Relaxed structures: AgF2

In a sheet of AgF2, every Ag atom was replaced by Na or Cu. Each began in the structure of AgF2, and the atoms and the in-plane lattice relaxed within its symmetry.

A sheet of AgF2, relaxed in PBEsol (VASP) (doubtful):
6
Lattice="3.8339 0 0 0 5.9066 0 0 0 14.4119" pbc="T T F"
F 2.344 1.137 6.303
F 3.406 4.09 6.303
Ag 0 0 7.206
Ag 1.917 2.953 7.206
F 0.427 1.816 8.109
F 1.489 4.769 8.109

A sheet of CuF2, spin-polarized, relaxed in PBEsol (VASP):
6
Lattice="3.3953 0 0 0 5.2056 0 0 0 14.7234" pbc="T T F"
F 2.056 0.976 6.419
F 3.037 3.579 6.419
Cu 0 0 7.362
Cu 1.698 2.603 7.362
F 0.359 1.626 8.304
F 1.339 4.229 8.304

A sheet of CuF2, held on the lattice of AgF2, spin-polarized, relaxed in PBEsol (VASP) (doubtful):
6
Lattice="3.8348 0 0 0 5.907 0 0 0 14.4119" pbc="T T F"
F 2.878 1.479 6.391
F 2.874 4.432 6.391
Cu 0 0 7.206
Cu 1.917 2.954 7.206
F 0.961 1.475 8.021
F 0.956 4.428 8.021
